Relaxed structures: Rh3Ni2

In Rh3Ni2, one Rh atom in 15 (next to 4 Ni and 8 Rh) was replaced by Pd, Ag or Au. All runs used one cell of 25 atoms, in which the atoms and the lattice relaxed.

Rh3Ni2 (I4/mmm), relaxed in HSE06:
{"group": "I4/mmm", "cell": {"a": 2.667, "c": 17.384}, "sites": [["Ni", "4e", 0, 0, 0.4024], ["Rh", "2a", 0, 0, 0], ["Rh", "4e", 0, 0, 0.1962]]}

Pd substituting for Rh (next to 4 Ni and 8 Rh) in Rh3Ni2 (I4/mmm), 1 in 15, relaxed in r2SCAN:
{"group": "I4", "cell": {"a": 5.946, "c": 17.716}, "sites": [["Ni", "2a", 0, 0, 0.6025], ["Ni", "2a", 0, 0, 0.7982], ["Ni", "8c", 0.1004, 0.7006, 0.2976], ["Ni", "8c", 0.1016, 0.6961, 0.1029], ["Pd", "2a", 0, 0, 0.0057], ["Rh", "2a", 0, 0, 0.1993], ["Rh", "2a", 0, 0, 0.396], ["Rh", "8c", 0.0962, 0.7005, 0.5036], ["Rh", "8c", 0.1003, 0.6986, 0.8951], ["Rh", "8c", 0.1009, 0.7003, 0.7004]]}

Pd substituting for Rh (next to 4 Ni and 8 Rh) in Rh3Ni2 (I4/mmm), 1 in 15, relaxed in PBEsol:
{"group": "I4", "cell": {"a": 5.903, "c": 17.747}, "sites": [["Ni", "2a", 0, 0, 0.6023], ["Ni", "2a", 0, 0, 0.7983], ["Ni", "8c", 0.1003, 0.7006, 0.2978], ["Ni", "8c", 0.1017, 0.696, 0.1027], ["Pd", "2a", 0, 0, 0.0052], ["Rh", "2a", 0, 0, 0.1993], ["Rh", "2a", 0, 0, 0.3965], ["Rh", "8c", 0.0967, 0.7005, 0.5029], ["Rh", "8c", 0.1002, 0.6988, 0.8958], ["Rh", "8c", 0.1008, 0.7003, 0.7003]]}

Pd substituting for Rh (next to 4 Ni and 8 Rh) in Rh3Ni2 (I4/mmm), 1 in 15, relaxed in HSE06:
{"group": "I4", "cell": {"a": 5.968, "c": 17.423}, "sites": [["Ni", "2a", 0, 0, 0.6029], ["Ni", "2a", 0, 0, 0.7981], ["Ni", "8c", 0.1003, 0.7008, 0.2974], ["Ni", "8c", 0.1013, 0.6969, 0.103], ["Pd", "2a", 0, 0, 0.0052], ["Rh", "2a", 0, 0, 0.1989], ["Rh", "2a", 0, 0, 0.3966], ["Rh", "8c", 0.0952, 0.7007, 0.5036], ["Rh", "8c", 0.1004, 0.6983, 0.8951], ["Rh", "8c", 0.1011, 0.7006, 0.7005]]}

Ag substituting for Rh (next to 4 Ni and 8 Rh) in Rh3Ni2 (I4/mmm), 1 in 15, relaxed in r2SCAN:
{"group": "I4", "cell": {"a": 5.956, "c": 17.77}, "sites": [["Ag", "2a", 0, 0, 0.0069], ["Ni", "2a", 0, 0, 0.6028], ["Ni", "2a", 0, 0, 0.7985], ["Ni", "8c", 0.1016, 0.7014, 0.2973], ["Ni", "8c", 0.1035, 0.6922, 0.1038], ["Rh", "2a", 0, 0, 0.1986], ["Rh", "2a", 0, 0, 0.3961], ["Rh", "8c", 0.0918, 0.7002, 0.5034], ["Rh", "8c", 0.1005, 0.697, 0.8939], ["Rh", "8c", 0.1023, 0.7006, 0.7009]]}

Ag substituting for Rh (next to 4 Ni and 8 Rh) in Rh3Ni2 (I4/mmm), 1 in 15, relaxed in PBEsol:
{"group": "I4", "cell": {"a": 5.912, "c": 17.795}, "sites": [["Ag", "2a", 0, 0, 0.0069], ["Ni", "2a", 0, 0, 0.6026], ["Ni", "2a", 0, 0, 0.7985], ["Ni", "8c", 0.1014, 0.7013, 0.2975], ["Ni", "8c", 0.1036, 0.6919, 0.1036], ["Rh", "2a", 0, 0, 0.1986], ["Rh", "2a", 0, 0, 0.3964], ["Rh", "8c", 0.0927, 0.7004, 0.5027], ["Rh", "8c", 0.1005, 0.6975, 0.8946], ["Rh", "8c", 0.102, 0.7005, 0.7008]]}

Ag substituting for Rh (next to 4 Ni and 8 Rh) in Rh3Ni2 (I4/mmm), 1 in 15, relaxed in HSE06:
{"group": "I4", "cell": {"a": 5.976, "c": 17.502}, "sites": [["Ag", "2a", 0, 0, 0.0057], ["Ni", "2a", 0, 0, 0.6033], ["Ni", "2a", 0, 0, 0.7983], ["Ni", "8c", 0.1019, 0.7021, 0.2971], ["Ni", "8c", 0.1028, 0.6944, 0.1037], ["Rh", "2a", 0, 0, 0.198], ["Rh", "2a", 0, 0, 0.3974], ["Rh", "8c", 0.09, 0.6999, 0.5037], ["Rh", "8c", 0.1007, 0.6957, 0.8936], ["Rh", "8c", 0.1034, 0.7012, 0.7012]]}

Au substituting for Rh (next to 4 Ni and 8 Rh) in Rh3Ni2 (I4/mmm), 1 in 15, relaxed in r2SCAN:
{"group": "I4", "cell": {"a": 5.963, "c": 17.753}, "sites": [["Au", "2a", 0, 0, 0.007], ["Ni", "2a", 0, 0, 0.603], ["Ni", "2a", 0, 0, 0.7982], ["Ni", "8c", 0.1009, 0.7011, 0.2973], ["Ni", "8c", 0.1032, 0.6925, 0.1039], ["Rh", "2a", 0, 0, 0.1994], ["Rh", "2a", 0, 0, 0.3957], ["Rh", "8c", 0.0928, 0.7015, 0.5032], ["Rh", "8c", 0.1006, 0.6971, 0.8939], ["Rh", "8c", 0.1015, 0.7006, 0.7008]]}

Au substituting for Rh (next to 4 Ni and 8 Rh) in Rh3Ni2 (I4/mmm), 1 in 15, relaxed in PBEsol:
{"group": "I4", "cell": {"a": 5.919, "c": 17.783}, "sites": [["Au", "2a", 0, 0, 0.0069], ["Ni", "2a", 0, 0, 0.6027], ["Ni", "2a", 0, 0, 0.7983], ["Ni", "8c", 0.1008, 0.701, 0.2975], ["Ni", "8c", 0.1033, 0.6923, 0.1037], ["Rh", "2a", 0, 0, 0.1993], ["Rh", "2a", 0, 0, 0.3962], ["Rh", "8c", 0.0933, 0.7014, 0.5026], ["Rh", "8c", 0.1006, 0.6974, 0.8946], ["Rh", "8c", 0.1013, 0.7005, 0.7008]]}

Au substituting for Rh (next to 4 Ni and 8 Rh) in Rh3Ni2 (I4/mmm), 1 in 15, relaxed in HSE06:
{"group": "I4", "cell": {"a": 5.983, "c": 17.473}, "sites": [["Au", "2a", 0, 0, 0.006], ["Ni", "2a", 0, 0, 0.6035], ["Ni", "2a", 0, 0, 0.7981], ["Ni", "8c", 0.1009, 0.7016, 0.2971], ["Ni", "8c", 0.1025, 0.6941, 0.1038], ["Rh", "2a", 0, 0, 0.1988], ["Rh", "2a", 0, 0, 0.3968], ["Rh", "8c", 0.0919, 0.7018, 0.5034], ["Rh", "8c", 0.101, 0.6963, 0.8938], ["Rh", "8c", 0.1018, 0.7009, 0.701]]}
